Relaxed structures: LuAu4

Films of LuAu4 were cut with (100), (110) or (101) faces. Each has the bulk's composition, and bare surfaces. The in-plane lattice was held at the bulk's, and all atoms relaxed.

LuAu4 (I4/m), relaxed in PBEsol (GPAW):
{"group": "I4/m", "cell": {"a": 6.648, "c": 4.119}, "sites": [["Au", "8h", 0.1005, 0.6996, 0.5], ["Lu", "2a", 0, 0, 0]]}

The (100) surface of LuAu4 (I4/m), 9.9 Å film, relaxed in r2SCAN (VASP):
15
Lattice="4.1454 0 0 0 6.6951 0 0 0 22.2635" pbc="T T F"
Au 2.073 6.21 6.669
Au 0 1.349 7.107
Lu 2.073 3.342 7.629
Au 0 5.266 8.308
Au 2.073 0.777 9.227
Au 0 2.734 9.759
Au 2.073 4.696 10.356
Lu 0 0 11.132
Au 2.073 1.999 11.907
Au 0 3.961 12.505
Au 2.073 5.918 13.036
Au 0 1.429 13.955
Lu 2.073 3.353 14.635
Au 0 5.346 15.157
Au 2.073 0.485 15.595

The (100) surface of LuAu4 (I4/m), 9.9 Å film, relaxed in PBEsol (GPAW):
15
Lattice="4.1189 0 0 0 6.648 0 0 0 22.2635" pbc="T T F"
Au 2.059 6.134 6.689
Au 0 1.291 7.19
Lu 2.059 3.303 7.664
Au 0 5.223 8.354
Au 2.059 0.751 9.236
Au 0 2.704 9.776
Au 2.059 4.649 10.381
Lu 0 0 11.132
Au 2.059 1.999 11.882
Au 0 3.944 12.488
Au 2.059 5.897 13.028
Au 0 1.425 13.909
Lu 2.059 3.345 14.599
Au 0 5.357 15.073
Au 2.059 0.514 15.574

The (110) surface of LuAu4 (I4/m), 14.1 Å film, relaxed in r2SCAN (VASP):
15
Lattice="4.1454 0 0 -2.0727 4.7342 0 0 0 26.1254" pbc="T T F"
Au 2.073 3.774 6.528
Au 0 1.848 7.231
Lu 2.073 0.03 8.231
Au 2.073 2.826 9.358
Au 0 0.951 10.19
Au 0 3.82 11.132
Au 2.073 1.882 12.148
Lu 0 0 13.063
Au 0 2.852 13.978
Au 2.073 0.915 14.994
Au 2.073 3.783 15.935
Au 0 1.908 16.767
Lu 0 4.704 17.894
Au 2.073 2.886 18.894
Au 0 0.96 19.598

The (110) surface of LuAu4 (I4/m), 14.1 Å film, relaxed in PBEsol (GPAW):
15
Lattice="4.1189 0 0 -2.0594 4.7009 0 0 0 26.1254" pbc="T T F"
Au 2.059 3.762 6.578
Au 0 1.855 7.327
Lu 2.059 0.033 8.283
Au 2.059 2.809 9.371
Au 0 0.944 10.229
Au 0 3.783 11.152
Au 2.059 1.875 12.146
Lu 0 0 13.063
Au 0 2.826 13.98
Au 2.059 0.918 14.973
Au 2.059 3.757 15.896
Au 0 1.892 16.754
Lu 0 4.667 17.842
Au 2.059 2.845 18.798
Au 0 0.939 19.548

The (101) surface of LuAu4 (I4/m), 10.5 Å film, relaxed in r2SCAN (VASP):
15
Lattice="5.168 0.0006 0 -0.8318 5.1006 0 0 0 22.7662" pbc="T T F"
Au 2.666 4.007 6.535
Au 0.916 0.032 7.14
Lu 3.566 1.44 7.803
Au 0.988 2.663 8.436
Au 3.607 4.007 9.347
Au 1.866 0.229 9.935
Au 4.408 1.52 10.626
Lu 1.839 2.83 11.383
Au 4.438 4.142 12.141
Au 2.644 0.331 12.831
Au 0.07 1.654 13.419
Au 2.69 2.998 14.33
Lu 0.112 4.221 14.963
Au 3.593 0.528 15.626
Au 1.011 1.654 16.231

The (101) surface of LuAu4 (I4/m), 10.5 Å film, relaxed in PBEsol (GPAW):
15
Lattice="5.1322 0.0001 0 -0.8265 5.0652 0 0 0 22.7662" pbc="T T F"
Au 2.648 3.968 6.581
Au 0.912 0.01 7.191
Lu 3.546 1.432 7.823
Au 0.981 2.637 8.471
Au 3.58 3.978 9.358
Au 1.85 0.221 9.953
Au 4.381 1.508 10.637
Lu 1.826 2.811 11.383
Au 4.403 4.113 12.129
Au 2.628 0.335 12.814
Au 0.071 1.643 13.408
Au 2.67 2.985 14.295
Lu 0.106 4.189 14.943
Au 3.566 0.546 15.575
Au 1.004 1.653 16.185
